Tetragonal Co2Pd5Pt from first principles

This crystal was modelled from CoPt3 (Pm-3m) by replacing 83.3% of the Pt by Pd in an ordered pattern.

How was it computed?
The DFT code relaxed the cell in r2SCAN, with the DFT code's soft PAW datasets, plane waves to 500 eV, Gaussian smearing of 0.1 eV. A copy was also relaxed with PBEsol and the machine-learned potential PET-OMat-S.

Computing times, on virtual CPUs of a shared AMD EPYC server
Method | k-points | One run
r2SCAN | 9×9×9 | 2.7 min on 1 CPU
PBEsol | 9×9×9 | 1.8 min on 1 CPU
r2SCAN+rVV10 | 9×9×9 | 98 s on 1 CPU
PET-OMat-S | n/a | under 1 s on 1 CPU
PBEsol+DMFT (w2dynamics) | 8×8×8 | not given
One run is the wall time to compute the 8-atom cell from scratch, at fixed geometry with those k-points, plus any analysis of its bands, orbitals and charges, which differs between methods. DMFT's k-points and times are for primitive cells, which can have fewer atoms, and one run covers its bands and all the iterations of its loop.

r2SCAN tends to overstate a metal's moments. The density of states is a broadened average over interpolated bands, and can be 20% or more from the value at the Fermi level itself. Bulk Co2Pd5Pt was computed with parallel spins. At its relaxed geometry under PBEsol, the lower of two antiparallel starts ends about 25 meV per magnetic atom higher, and no other order was tried.

Where are the atoms?
{"space_group": "I4/mmm (No. 139)", "abc_angstrom": [5.402, 5.402, 7.84], "angles": [90, 90, 90], "sites": [["Co", "4c", 0, 0.5, 0], ["Pd", "8f", 0.25, 0.25, 0.25], ["Pd", "2a", 0, 0, 0], ["Pt", "2b", 0, 0, 0.5]]}

What does the calculation predict?
Spin moment per atom (μB): r2SCAN gives 0.82, PBEsol gives 0.77
Volume per atom (Å³): r2SCAN gives 14.30, PBEsol gives 13.77, PET-OMat-S gives 14.42
Bulk modulus (GPa): PBEsol gives 215, PET-OMat-S gives 160
Density of states within 0.4 eV of E_F (states/eV per atom): r2SCAN gives 0.89, PBEsol gives 1.41
Shear modulus (GPa): PBEsol gives 85, PET-OMat-S gives 67
Debye temperature from elasticity (K): PBEsol gives 360, PET-OMat-S gives 322

It has no band gap in r2SCAN, and the states at the Fermi level are mainly Pd d and Co d. Dynamical mean-field theory (PBEsol+DMFT in w2dynamics; U = 7.3 eV and J = 0.88 eV on Co d; U = 5.1 eV and J = 0.7 eV on Pd d) describes the paramagnet at 600 K. Such results depend on U and J. The paramagnet is a bad metal, in which d electrons of Co scatter too strongly to form quasiparticles, so it has no mass enhancement. It has unscreened d moments of up to 1.9 μB.

What is known of its stability?
At 0 K, r2SCAN finds no imaginary vibration at the zone centre.